Relaxed structures: HfSiO4

Films of HfSiO4 with (001) faces were cut to different thicknesses. Each has the bulk's composition, and bare surfaces. The in-plane lattice was held at the bulk's, and all atoms relaxed.

The (001) surface of HfSiO4 (I41/a), 5.3 Å film, relaxed in PBE (VASP):
12
Lattice="4.7471 0 0 0 4.7471 0 0 0 17.2616" pbc="T T F"
O 3.557 1.419 6.482
O 1.191 3.328 6.482
Si 2.374 2.374 7.172
Hf 0 0 7.408
O 1.558 1.168 8.032
O 3.189 3.579 8.032
O 3.932 1.168 9.23
O 0.815 3.579 9.23
Hf 2.374 0 9.854
Si 0 2.374 10.089
O 1.183 1.419 10.779
O 3.564 3.328 10.779

The (001) surface of HfSiO4 (I41/a), 7.9 Å film, relaxed in PBE (VASP):
18
Lattice="4.7471 0 0 0 4.7471 0 0 0 19.8909" pbc="T T F"
O 3.543 1.414 6.462
O 1.204 3.333 6.462
Si 2.374 2.374 7.164
Hf 0 0 7.383
O 1.552 1.189 8.047
O 3.195 3.558 8.047
O 3.971 1.111 9.173
O 0.776 3.636 9.173
Hf 2.374 0 9.945
Si 0 2.374 9.945
O 1.262 1.597 10.718
O 3.485 3.15 10.718
O 3.562 0.822 11.844
O 1.185 3.925 11.844
Hf 2.374 2.374 12.508
Si 0 0 12.727
O 0.959 1.169 13.429
O 3.788 3.578 13.429

The (001) surface of HfSiO4 (I41/a), 10.5 Å film, relaxed in PBE (VASP):
24
Lattice="4.7471 0 0 0 4.7471 0 0 0 22.5201" pbc="T T F"
O 3.541 1.414 6.457
O 1.207 3.333 6.457
Si 2.374 2.374 7.162
Hf 0 0 7.378
O 1.552 1.191 8.049
O 3.195 3.556 8.049
O 3.974 1.113 9.16
O 0.773 3.634 9.16
Hf 2.374 0 9.942
Si 0 2.374 9.931
O 1.246 1.61 10.739
O 3.501 3.137 10.739
O 3.501 0.764 11.781
O 1.246 3.983 11.781
Si 0 0 12.589
Hf 2.374 2.374 12.578
O 0.773 1.261 13.36
O 3.974 3.486 13.36
O 3.195 1.183 14.471
O 1.552 3.564 14.471
Hf 0 2.374 15.142
Si 2.374 0 15.358
O 1.207 0.96 16.063
O 3.541 3.787 16.063
